Relaxed structures: CdMg3Te4

In CdMg3Te4, every Te atom was replaced by O, S or Se. Each began in the structure of CdMg3Te4, and the atoms and the lattice relaxed within its symmetry.

CdMg3Te4 (Pmm2), relaxed in LDA (GPAW):
{"group": "Pmm2", "cell": {"a": 4.517, "b": 9.014, "c": 6.355}, "sites": [["Cd", "1d", 0.5, 0.5, 0.9991], ["Mg", "1c", 0.5, 0, 0.0017], ["Mg", "2g", 0, 0.2498, 0.5002], ["Te", "1a", 0, 0, 0.2501], ["Te", "1b", 0, 0.5, 0.2519], ["Te", "2h", 0.5, 0.2485, 0.7485]]}

CdMg3O4 (Pmm2), relaxed in PBEsol (VASP):
{"group": "Pmm2", "cell": {"a": 3.298, "b": 6.668, "c": 4.68}, "sites": [["Cd", "1d", 0.5, 0.5, 0.9902], ["Mg", "1c", 0.5, 0, 0.0027], ["Mg", "2g", 0, 0.2398, 0.4993], ["O", "1a", 0, 0, 0.2418], ["O", "1b", 0, 0.5, 0.3001], ["O", "2h", 0.5, 0.2271, 0.7332]]}

CdMg3O4 (Pmm2), relaxed in r2SCAN (VASP):
{"group": "Pmm2", "cell": {"a": 3.291, "b": 6.67, "c": 4.674}, "sites": [["Cd", "1d", 0.5, 0.5, 0.9904], ["Mg", "1c", 0.5, 0, 0.0014], ["Mg", "2g", 0, 0.2389, 0.4991], ["O", "1a", 0, 0, 0.2407], ["O", "1b", 0, 0.5, 0.3041], ["O", "2h", 0.5, 0.2261, 0.7326]]}

CdMg3O4 (Pmm2), relaxed in LDA (GPAW):
{"group": "Pmm2", "cell": {"a": 3.256, "b": 6.579, "c": 4.623}, "sites": [["Cd", "1d", 0.5, 0.5, 0.9902], ["Mg", "1c", 0.5, 0, 0.003], ["Mg", "2g", 0, 0.2404, 0.4994], ["O", "1a", 0, 0, 0.2424], ["O", "1b", 0, 0.5, 0.2972], ["O", "2h", 0.5, 0.2282, 0.7342]]}

CdMg3S4 (Pmm2), relaxed in HSE06 (VASP):
{"group": "Pmm2", "cell": {"a": 4.045, "b": 8.084, "c": 5.707}, "sites": [["Cd", "1d", 0.5, 0.5, 0.998], ["Mg", "1c", 0.5, 0, 0.0016], ["Mg", "2g", 0, 0.2455, 0.5001], ["S", "1a", 0, 0, 0.2461], ["S", "1b", 0, 0.5, 0.2682], ["S", "2h", 0.5, 0.2415, 0.743]]}

CdMg3S4 (Pmm2), relaxed in PBEsol (VASP):
{"group": "Pmm2", "cell": {"a": 4.034, "b": 8.054, "c": 5.682}, "sites": [["Cd", "1d", 0.5, 0.5, 0.9977], ["Mg", "1c", 0.5, 0, 0.0023], ["Mg", "2g", 0, 0.2464, 0.5002], ["S", "1a", 0, 0, 0.2471], ["S", "1b", 0, 0.5, 0.2647], ["S", "2h", 0.5, 0.2427, 0.7439]]}

CdMg3S4 (Pmm2), relaxed in LDA (GPAW):
{"group": "Pmm2", "cell": {"a": 3.991, "b": 7.964, "c": 5.617}, "sites": [["Cd", "1d", 0.5, 0.5, 0.9978], ["Mg", "1c", 0.5, 0, 0.0025], ["Mg", "2g", 0, 0.247, 0.5002], ["S", "1a", 0, 0, 0.2475], ["S", "1b", 0, 0.5, 0.2627], ["S", "2h", 0.5, 0.2436, 0.7446]]}

CdMg3Se4 (Pmm2), relaxed in HSE06 (VASP):
{"group": "Pmm2", "cell": {"a": 4.244, "b": 8.48, "c": 5.988}, "sites": [["Cd", "1d", 0.5, 0.5, 0.9982], ["Mg", "1c", 0.5, 0, 0.0017], ["Mg", "2g", 0, 0.2463, 0.5001], ["Se", "1a", 0, 0, 0.2469], ["Se", "1b", 0, 0.5, 0.2648], ["Se", "2h", 0.5, 0.2428, 0.7441]]}

CdMg3Se4 (Pmm2), relaxed in PBEsol (VASP):
{"group": "Pmm2", "cell": {"a": 4.236, "b": 8.451, "c": 5.958}, "sites": [["Cd", "1d", 0.5, 0.5, 0.9979], ["Mg", "1c", 0.5, 0, 0.0025], ["Mg", "2g", 0, 0.2472, 0.5003], ["Se", "1a", 0, 0, 0.2478], ["Se", "1b", 0, 0.5, 0.2614], ["Se", "2h", 0.5, 0.2439, 0.7449]]}

CdMg3Se4 (Pmm2), relaxed in LDA (GPAW):
{"group": "Pmm2", "cell": {"a": 4.187, "b": 8.35, "c": 5.884}, "sites": [["Cd", "1d", 0.5, 0.5, 0.998], ["Mg", "1c", 0.5, 0, 0.0026], ["Mg", "2g", 0, 0.2477, 0.5003], ["Se", "1a", 0, 0, 0.2483], ["Se", "1b", 0, 0.5, 0.2596], ["Se", "2h", 0.5, 0.2447, 0.7454]]}
